Relaxed structures: Ta5Nb3W8

The amount of Hf in Ta5Nb3W8 was varied, by putting it in place of one Ta atom (site 5 of 5) in cells of 48, 32 and 16 atoms. In each cell the atoms and the lattice relaxed.

Ta5Nb3W8 (Cmm2), relaxed in PBEsol (our DFT code):
{"group": "Cmm2", "cell": {"a": 3.202, "b": 4.544, "c": 36.2}, "sites": [["Nb", "2a", 0, 0, 0.2499], ["Nb", "2a", 0, 0, 0.3751], ["Nb", "2a", 0, 0, 0.75], ["Ta", "2a", 0, 0, 0.1249], ["Ta", "2a", 0, 0, 0.5001], ["Ta", "2a", 0, 0, 0.625], ["Ta", "2a", 0, 0, 0.8751], ["Ta", "2a", 0, 0, 0], ["W", "2b", 0, 0.5, 0.0625], ["W", "2b", 0, 0.5, 0.1873], ["W", "2b", 0, 0.5, 0.3125], ["W", "2b", 0, 0.5, 0.4377], ["W", "2b", 0, 0.5, 0.5625], ["W", "2b", 0, 0.5, 0.6873], ["W", "2b", 0, 0.5, 0.8127], ["W", "2b", 0, 0.5, 0.9375]]}

Ta5Nb3W8 (Cmm2), relaxed in SG4 (VASP):
{"group": "Cmm2", "cell": {"a": 3.206, "b": 4.552, "c": 36.227}, "sites": [["Nb", "2a", 0, 0, 0.25], ["Nb", "2a", 0, 0, 0.375], ["Nb", "2a", 0, 0, 0.75], ["Ta", "2a", 0, 0, 0], ["Ta", "2a", 0, 0, 0.125], ["Ta", "2a", 0, 0, 0.5], ["Ta", "2a", 0, 0, 0.6249], ["Ta", "2a", 0, 0, 0.875], ["W", "2b", 0, 0.5, 0.0625], ["W", "2b", 0, 0.5, 0.1874], ["W", "2b", 0, 0.5, 0.3125], ["W", "2b", 0, 0.5, 0.4376], ["W", "2b", 0, 0.5, 0.5625], ["W", "2b", 0, 0.5, 0.6874], ["W", "2b", 0, 0.5, 0.8126], ["W", "2b", 0, 0.5, 0.9375]]}

Ta5Nb3W8 (Cmm2), relaxed in r2SCAN+SOC (our DFT code):
{"group": "Cmm2", "cell": {"a": 3.221, "b": 4.584, "c": 36.36}, "sites": [["Nb", "2a", 0, 0, 0.2497], ["Nb", "2a", 0, 0, 0.3752], ["Nb", "2a", 0, 0, 0.7501], ["Ta", "2a", 0, 0, 0.1247], ["Ta", "2a", 0, 0, 0.5002], ["Ta", "2a", 0, 0, 0.625], ["Ta", "2a", 0, 0, 0.8752], ["Ta", "2a", 0, 0, 0.9999], ["W", "2b", 0, 0.5, 0.0623], ["W", "2b", 0, 0.5, 0.1869], ["W", "2b", 0, 0.5, 0.3125], ["W", "2b", 0, 0.5, 0.438], ["W", "2b", 0, 0.5, 0.5626], ["W", "2b", 0, 0.5, 0.6872], ["W", "2b", 0, 0.5, 0.8129], ["W", "2b", 0, 0.5, 0.9375]]}

Ta5Nb3W8 (Cmm2), relaxed in HSE12s+SOC (our DFT code):
{"group": "Cmm2", "cell": {"a": 3.228, "b": 4.59, "c": 36.077}, "sites": [["Nb", "2a", 0, 0, 0.25], ["Nb", "2a", 0, 0, 0.375], ["Nb", "2a", 0, 0, 0.75], ["Ta", "2a", 0, 0, 0.125], ["Ta", "2a", 0, 0, 0.5], ["Ta", "2a", 0, 0, 0.625], ["Ta", "2a", 0, 0, 0.875], ["Ta", "2a", 0, 0, 0], ["W", "2b", 0, 0.5, 0.0625], ["W", "2b", 0, 0.5, 0.1874], ["W", "2b", 0, 0.5, 0.3125], ["W", "2b", 0, 0.5, 0.4376], ["W", "2b", 0, 0.5, 0.5625], ["W", "2b", 0, 0.5, 0.6874], ["W", "2b", 0, 0.5, 0.8126], ["W", "2b", 0, 0.5, 0.9374]]}

Ta5Nb3W8 (Cmm2), relaxed in HSE06 (our DFT code):
{"group": "Cmm2", "cell": {"a": 3.235, "b": 4.593, "c": 35.953}, "sites": [["Nb", "2a", 0, 0, 0.25], ["Nb", "2a", 0, 0, 0.375], ["Nb", "2a", 0, 0, 0.75], ["Ta", "2a", 0, 0, 0.125], ["Ta", "2a", 0, 0, 0.5], ["Ta", "2a", 0, 0, 0.625], ["Ta", "2a", 0, 0, 0.875], ["Ta", "2a", 0, 0, 0], ["W", "2b", 0, 0.5, 0.0625], ["W", "2b", 0, 0.5, 0.1874], ["W", "2b", 0, 0.5, 0.3125], ["W", "2b", 0, 0.5, 0.4376], ["W", "2b", 0, 0.5, 0.5625], ["W", "2b", 0, 0.5, 0.6874], ["W", "2b", 0, 0.5, 0.8126], ["W", "2b", 0, 0.5, 0.9375]]}

Hf substituting for Ta (site 5 of 5) in Ta5Nb3W8 (Cmm2), 6.67% Hf, relaxed in r2SCAN (our DFT code):
48
Lattice="0 -4.5997 0 -4.8377 2.2998 0 0 0 -36.303" pbc="T T T"
W -3.211 -2.3 -34.08
W 0 -2.3 -34.052
W -1.627 0 -34.08
Ta -1.656 -2.3 -31.769
Ta -3.182 0 -31.769
Hf 0 0 -31.768
W -3.211 -2.3 -29.46
W 0 -2.3 -29.491
W -1.627 0 -29.46
Nb -1.611 -2.3 -27.195
Nb -3.226 0 -27.195
Nb 0 0 -27.206
W -3.227 -2.3 -24.925
W 0 -2.3 -24.925
W -1.611 0 -24.925
Ta -1.612 -2.3 -22.668
Ta -3.225 0 -22.668
Ta 0 0 -22.67
W -3.225 -2.3 -20.407
W 0 -2.3 -20.408
W -1.613 0 -20.407
Ta -1.613 -2.3 -18.147
Ta -3.225 0 -18.147
Ta 0 0 -18.147
W -3.225 -2.3 -15.892
W 0 -2.3 -15.891
W -1.613 0 -15.892
Nb -1.613 -2.3 -13.618
Nb -3.225 0 -13.618
Nb 0 0 -13.618
W -3.225 -2.3 -11.348
W 0 -2.3 -11.349
W -1.613 0 -11.348
Nb -1.612 -2.3 -9.08
Nb -3.225 0 -9.08
Nb 0 0 -9.08
W -3.225 -2.3 -6.808
W 0 -2.3 -6.807
W -1.613 0 -6.808
Ta -1.613 -2.3 -4.551
Ta -3.225 0 -4.551
Ta 0 0 -4.549
W -3.227 -2.3 -2.29
W 0 -2.3 -2.291
W -1.611 0 -2.29
Ta -1.611 -2.3 -0.032
Ta -3.226 0 -0.032
Ta 0 0 -0.022

Hf substituting for Ta (site 5 of 5) in Ta5Nb3W8 (Cmm2), 6.67% Hf, relaxed in PBEsol (our DFT code):
48
Lattice="0 -4.565 0 -4.8051 2.2825 0 0 0 -36.1545" pbc="T T T"
W -3.19 -2.283 -33.936
W 0 -2.283 -33.912
W -1.615 0 -33.936
Ta -1.641 -2.283 -31.636
Ta -3.164 0 -31.636
Hf 0 0 -31.635
W 0 -2.283 -29.364
W -3.19 -2.283 -29.338
W -1.615 0 -29.338
Nb -1.601 -2.283 -27.086
Nb -3.204 0 -27.086
Nb 0 0 -27.096
W -3.205 -2.283 -24.83
W 0 -2.283 -24.829
W -1.6 0 -24.83
Ta -1.601 -2.283 -22.578
Ta -3.204 0 -22.578
Ta 0 0 -22.58
W -3.203 -2.283 -20.324
W 0 -2.283 -20.325
W -1.602 0 -20.324
Ta -1.602 -2.283 -18.07
Ta -3.203 0 -18.07
Ta 0 0 -18.07
W -3.203 -2.283 -15.82
W 0 -2.283 -15.819
W -1.602 0 -15.82
Nb -1.602 -2.283 -13.559
Nb -3.204 0 -13.559
Nb 0 0 -13.559
W -3.203 -2.283 -11.302
W 0 -2.283 -11.303
W -1.602 0 -11.302
Nb -1.602 -2.283 -9.046
Nb -3.203 0 -9.046
Nb 0 0 -9.046
W -3.203 -2.283 -6.787
W 0 -2.283 -6.786
W -1.602 0 -6.787
Ta -1.602 -2.283 -4.536
Ta -3.203 0 -4.536
Ta 0 0 -4.535
W -3.205 -2.283 -2.281
W 0 -2.283 -2.282
W -1.6 0 -2.281
Ta -1.601 -2.283 -0.029
Ta -3.204 0 -0.029
Ta 0 0 -0.02

Hf substituting for Ta (site 5 of 5) in Ta5Nb3W8 (Cmm2), 10% Hf, relaxed in r2SCAN (our DFT code):
32
Lattice="3.2261 0 0 0 -4.6039 0 -1.6131 2.3019 -36.3275" pbc="T T T"
W 0 -2.302 -34.138
W 1.613 0 -34.083
Hf 1.613 -2.302 -31.79
Ta 0 0 -31.79
W 1.613 0 -29.506
W 0 -2.302 -29.448
Nb 1.613 -2.302 -27.207
Nb 0 0 -27.202
W 0 -2.302 -24.931
W 1.613 0 -24.927
Ta 1.613 -2.302 -22.671
Ta 0 0 -22.676
W 0 -2.302 -20.415
W 1.613 0 -20.413
Ta 1.613 -2.302 -18.156
Ta 0 0 -18.155
W 0 -2.302 -15.9
W 1.613 0 -15.901
Nb 1.613 -2.302 -13.628
Nb 0 0 -13.627
W 0 -2.302 -11.358
W 1.613 0 -11.359
Nb 1.613 -2.302 -9.091
Nb 0 0 -9.09
W 0 -2.302 -6.818
W 1.613 0 -6.817
Ta 1.613 -2.302 -4.56
Ta 0 0 -4.565
W 0 -2.302 -2.305
W 1.613 0 -2.302
Ta 1.613 -2.302 -0.044
Ta 0 0 -0.04

Hf substituting for Ta (site 5 of 5) in Ta5Nb3W8 (Cmm2), 10% Hf, relaxed in PBEsol (our DFT code):
32
Lattice="3.2045 0 0 0 -4.569 0 -1.6022 2.2845 -36.1748" pbc="T T T"
W 0 -2.285 -33.986
W 1.602 0 -33.937
Hf 1.602 -2.285 -31.653
Ta 0 0 -31.653
W 1.602 0 -29.374
W 0 -2.285 -29.323
Nb 1.602 -2.285 -27.094
Nb 0 0 -27.089
W 0 -2.285 -24.833
W 1.602 0 -24.83
Ta 1.602 -2.285 -22.58
Ta 0 0 -22.583
W 0 -2.285 -20.329
W 1.602 0 -20.328
Ta 1.602 -2.285 -18.076
Ta 0 0 -18.076
W 0 -2.285 -15.826
W 1.602 0 -15.826
Nb 1.602 -2.285 -13.567
Nb 0 0 -13.567
W 0 -2.285 -11.311
W 1.602 0 -11.312
Nb 1.602 -2.285 -9.056
Nb 0 0 -9.056
W 0 -2.285 -6.798
W 1.602 0 -6.797
Ta 1.602 -2.285 -4.546
Ta 0 0 -4.55
W 0 -2.285 -2.296
W 1.602 0 -2.293
Ta 1.602 -2.285 -0.04
Ta 0 0 -0.038

Hf substituting for Ta (site 5 of 5) in Ta5Nb3W8 (Cmm2), 20% Hf, relaxed in r2SCAN (our DFT code):
16
Lattice="1.6163 -2.3031 0 1.6163 2.3031 0 0 0 36.4078" pbc="T T T"
W 1.616 0 2.158
Hf 0 0 4.547
W 1.616 0 6.929
Nb 0 0 9.194
W 1.616 0 11.466
Ta 0 0 13.717
W 1.616 0 15.974
Ta 0 0 18.229
W 1.616 0 20.48
Nb 0 0 22.748
W 1.616 0 25.016
Nb 0 0 27.282
W 1.616 0 29.551
Ta 0 0 31.803
W 1.616 0 34.057
Ta 0 0 36.315

Hf substituting for Ta (site 5 of 5) in Ta5Nb3W8 (Cmm2), 20% Hf, relaxed in PBEsol (our DFT code):
16
Lattice="1.6031 -2.2844 0 1.6031 2.2844 0 0 0 36.2923" pbc="T T T"
W 1.603 0 2.163
Hf 0 0 4.537
W 1.603 0 6.905
Nb 0 0 9.157
W 1.603 0 11.417
Ta 0 0 13.667
W 1.603 0 15.921
Ta 0 0 18.173
W 1.603 0 20.422
Nb 0 0 22.68
W 1.603 0 24.937
Nb 0 0 27.192
W 1.603 0 29.45
Ta 0 0 31.701
W 1.603 0 33.953
Ta 0 0 36.208

Hf substituting for Ta (site 5 of 5) in Ta5Nb3W8 (Cmm2), 20% Hf, relaxed in SG4 (VASP):
16
Lattice="1.6057 -2.2867 0 1.6057 2.2867 0 0 0 36.3261" pbc="T T T"
W 1.606 0 2.167
Hf 0 0 4.543
W 1.606 0 6.912
Nb 0 0 9.166
W 1.606 0 11.427
Ta 0 0 13.68
W 1.606 0 15.937
Ta 0 0 18.192
W 1.606 0 20.444
Nb 0 0 22.702
W 1.606 0 24.96
Nb 0 0 27.216
W 1.606 0 29.474
Ta 0 0 31.728
W 1.606 0 33.983
Ta 0 0 36.242

Hf substituting for Ta (site 5 of 5) in Ta5Nb3W8 (Cmm2), 20% Hf, relaxed in r2SCAN+SOC (our DFT code):
16
Lattice="1.6157 -2.3008 0 1.6157 2.3008 0 0 0 36.4625" pbc="T T T"
W 1.616 0 2.162
Hf 0 0 4.554
W 1.616 0 6.936
Nb 0 0 9.206
W 1.616 0 11.483
Ta 0 0 13.737
W 1.616 0 15.997
Ta 0 0 18.256
W 1.616 0 20.508
Nb 0 0 22.782
W 1.616 0 25.054
Nb 0 0 27.324
W 1.616 0 29.599
Ta 0 0 31.852
W 1.616 0 34.11
Ta 0 0 36.371

Hf substituting for Ta (site 5 of 5) in Ta5Nb3W8 (Cmm2), 20% Hf, relaxed in HSE12s+SOC (our DFT code):
16
Lattice="1.6203 -2.2998 0 1.6203 2.2998 0 0 0 36.2503" pbc="T T T"
W 1.62 0 2.137
Hf 0 0 4.537
W 1.62 0 6.926
Nb 0 0 9.171
W 1.62 0 11.422
Ta 0 0 13.664
W 1.62 0 15.912
Ta 0 0 18.159
W 1.62 0 20.404
Nb 0 0 22.655
W 1.62 0 24.904
Nb 0 0 27.153
W 1.62 0 29.403
Ta 0 0 31.646
W 1.62 0 33.892
Ta 0 0 36.141

Hf substituting for Ta (site 5 of 5) in Ta5Nb3W8 (Cmm2), 20% Hf, relaxed in HSE06 (our DFT code):
16
Lattice="1.6225 -2.3023 0 1.6225 2.3023 0 0 0 36.1279" pbc="T T T"
W 1.622 0 2.133
Hf 0 0 4.522
W 1.622 0 6.9
Nb 0 0 9.136
W 1.622 0 11.381
Ta 0 0 13.613
W 1.622 0 15.854
Ta 0 0 18.096
W 1.622 0 20.335
Nb 0 0 22.578
W 1.622 0 24.82
Nb 0 0 27.063
W 1.622 0 29.307
Ta 0 0 31.543
W 1.622 0 33.781
Ta 0 0 36.025
